Zn5Se3Te2 (Imm2)

The starting structure is that of ZnSe (F-43m), with 2/5 of the Se replaced by Te in one ordered arrangement.

The geometry is from PBEsol (VASP, 450 eV cutoff) under symmetry constraints. Single-point runs followed with r2SCAN (GPAW). Values from the machine-learned potential PET-MAD-S 1.6 follow a separate relaxation.

Computing times, on virtual CPUs of a shared server
Method | k-points | One run
PBEsol (VASP) | 6×6×6 | not given
r2SCAN (GPAW) | 6×6×6 | 29 min on 8 CPUs
PET-MAD-S 1.6 | n/a | under 1 s on 1 CPU
One run is the wall time to compute the 10-atom cell from scratch, at fixed geometry with those k-points, plus any analysis of its bands, orbitals and charges, which differs between methods.

Spin-orbit coupling is left out of the properties listed below, though the crystal holds Te.

Band gap (eV): PBEsol gives 0.76, r2SCAN gives 1.41
Formation energy (eV/atom): PBEsol gives −0.544, PET-MAD-S 1.6 gives −0.745
Volume per atom (Å³): PBEsol gives 24.51, PET-MAD-S 1.6 gives 24.93
Bulk modulus (GPa): PBEsol gives 58, PET-MAD-S 1.6 gives 54

In PBEsol the gap is nearly direct; the valence edge is mainly Te p; the conduction edge is mainly Zn s and Se s.

A sample of this composition has been made, with a cell that fits F-43m (Suthagar et al., 2012).

At 0 K, PBEsol finds no imaginary vibration at the zone centre.

The crystal is orthorhombic (Imm2). Its primitive cell in JSON:
{"lattice_angstrom": [[-4.1151, 0.0, 0.0], [0.0, 0.0, -5.7875], [2.0575, -10.2932, -2.8938]], "species": ["Zn", "Zn", "Zn", "Zn", "Zn", "Se", "Se", "Se", "Te", "Te"], "fractional": [[0.3071, 0.6717, 0.6142], [0.6929, 0.2859, 0.3858], [0.0939, 0.9191, 0.1879], [0.5, 0.5141, 0.0], [0.9061, 0.1069, 0.8121], [0.5937, 0.1559, 0.1873], [0.0, 0.7519, 0.0], [0.4063, 0.3433, 0.8127], [0.1973, 0.5533, 0.3946], [0.8027, 0.9479, 0.6054]]}